Relaxed structures: CsErSe4

A uniaxial stress strained CsErSe4 along [001]. Positive strain is tensile. Indices refer to the conventional cell of the ordered crystal (P4/nbm). The atoms and the rest of the lattice relaxed, so that the only stress is the imposed one.

CsErSe4 (P4/nbm), -1.6% uniaxial strain along [001], spin-polarized, not the ground state, relaxed in PBEsol:
{"group": "P4/nbm", "origin": 2, "cell": {"a": 6.152, "c": 8.845}, "sites": [["Cs", "2a", 0.25, 0.25, 0], ["Er", "2b", 0.25, 0.25, 0.5], ["Se", "8m", 0.1121, 0.6121, 0.3065]]}

CsErSe4 (P4/nbm), -0.8% uniaxial strain along [001], spin-polarized, not the ground state, relaxed in PBEsol:
{"group": "P4/nbm", "origin": 2, "cell": {"a": 6.143, "c": 8.917}, "sites": [["Cs", "2a", 0.25, 0.25, 0], ["Er", "2b", 0.25, 0.25, 0.5], ["Se", "8m", 0.1118, 0.6118, 0.3069]]}

CsErSe4 (P4/nbm), +0.8% uniaxial strain along [001], spin-polarized, not the ground state, relaxed in PBEsol:
{"group": "P4/nbm", "origin": 2, "cell": {"a": 6.125, "c": 9.061}, "sites": [["Cs", "2a", 0.25, 0.25, 0], ["Er", "2b", 0.25, 0.25, 0.5], ["Se", "8m", 0.1112, 0.6112, 0.3077]]}

CsErSe4 (P4/nbm), +1.6% uniaxial strain along [001], spin-polarized, not the ground state, relaxed in PBEsol:
{"group": "P4/nbm", "origin": 2, "cell": {"a": 6.117, "c": 9.133}, "sites": [["Cs", "2a", 0.25, 0.25, 0], ["Er", "2b", 0.25, 0.25, 0.5], ["Se", "8m", 0.1109, 0.6109, 0.3081]]}

CsErSe4 (P4/nbm), +1.6% uniaxial strain along [001], other dimensions held, spin-polarized, not the ground state, relaxed in PBEsol:
{"group": "P4/nbm", "origin": 2, "cell": {"a": 6.134, "c": 9.133}, "sites": [["Cs", "2a", 0.25, 0.25, 0], ["Er", "2b", 0.25, 0.25, 0.5], ["Se", "8m", 0.1113, 0.6112, 0.3085]]}
